Relaxed structures: MgWO4

Biaxial strain was applied to MgWO4 in the (010) plane. Positive strain is tensile. Indices refer to the conventional cell of the ordered crystal (P2/c). The atoms and the rest of the lattice relaxed, so that the only stress is the imposed one.

MgWO4 (P2/c), -1% biaxial strain in the (010) plane, relaxed in r2SCAN (VASP):
{"group": "P2/c", "cell": {"a": 4.633, "b": 5.733, "c": 4.887, "beta": 90.54}, "sites": [["Mg", "2f", 0.5, 0.3316, 0.25], ["O", "4g", 0.2191, 0.107, 0.4337], ["O", "4g", 0.2584, 0.3778, 0.9022], ["W", "2e", 0, 0.1815, 0.75]]}

MgWO4 (P2/c), -1% biaxial strain in the (010) plane, relaxed in PBEsol (VASP):
{"group": "P2/c", "cell": {"a": 4.642, "b": 5.733, "c": 4.883, "beta": 90.59}, "sites": [["Mg", "2f", 0.5, 0.3308, 0.25], ["O", "4g", 0.2185, 0.1059, 0.4332], ["O", "4g", 0.2586, 0.3777, 0.901], ["W", "2e", 0, 0.1802, 0.75]]}

MgWO4 (P2/c), -2% biaxial strain in the (010) plane, relaxed in r2SCAN (VASP):
{"group": "P2/c", "cell": {"a": 4.587, "b": 5.786, "c": 4.838, "beta": 90.54}, "sites": [["Mg", "2f", 0.5, 0.3323, 0.25], ["O", "4g", 0.2214, 0.1059, 0.4325], ["O", "4g", 0.2583, 0.3779, 0.903], ["W", "2e", 0, 0.1813, 0.75]]}

MgWO4 (P2/c), -2% biaxial strain in the (010) plane, relaxed in PBEsol (VASP):
{"group": "P2/c", "cell": {"a": 4.595, "b": 5.787, "c": 4.834, "beta": 90.59}, "sites": [["Mg", "2f", 0.5, 0.3315, 0.25], ["O", "4g", 0.2209, 0.1047, 0.4321], ["O", "4g", 0.2585, 0.3778, 0.9018], ["W", "2e", 0, 0.18, 0.75]]}

MgWO4 (P2/c), -3% biaxial strain in the (010) plane, relaxed in r2SCAN (VASP):
{"group": "P2/c", "cell": {"a": 4.54, "b": 5.84, "c": 4.789, "beta": 90.54}, "sites": [["Mg", "2f", 0.5, 0.3331, 0.25], ["O", "4g", 0.2237, 0.1048, 0.4313], ["O", "4g", 0.2582, 0.378, 0.9036], ["W", "2e", 0, 0.181, 0.75]]}

MgWO4 (P2/c), -3% biaxial strain in the (010) plane, relaxed in PBEsol (VASP):
{"group": "P2/c", "cell": {"a": 4.549, "b": 5.843, "c": 4.785, "beta": 90.59}, "sites": [["Mg", "2f", 0.5, 0.3323, 0.25], ["O", "4g", 0.2234, 0.1035, 0.4309], ["O", "4g", 0.2583, 0.3778, 0.9023], ["W", "2e", 0, 0.1796, 0.75]]}

MgWO4 (P2/c), -3% biaxial strain in the (010) plane, other dimensions held, relaxed in r2SCAN (VASP):
{"group": "P2/c", "cell": {"a": 4.54, "b": 5.683, "c": 4.789, "beta": 90.54}, "sites": [["Mg", "2f", 0.5, 0.3326, 0.25], ["O", "4g", 0.2245, 0.1051, 0.4318], ["O", "4g", 0.2589, 0.3825, 0.9051], ["W", "2e", 0, 0.1829, 0.75]]}

MgWO4 (P2/c), -3% biaxial strain in the (010) plane, other dimensions held, relaxed in PBEsol (VASP):
{"group": "P2/c", "cell": {"a": 4.549, "b": 5.682, "c": 4.785, "beta": 90.59}, "sites": [["Mg", "2f", 0.5, 0.3315, 0.25], ["O", "4g", 0.2243, 0.1038, 0.4317], ["O", "4g", 0.259, 0.3827, 0.9041], ["W", "2e", 0, 0.182, 0.75]]}
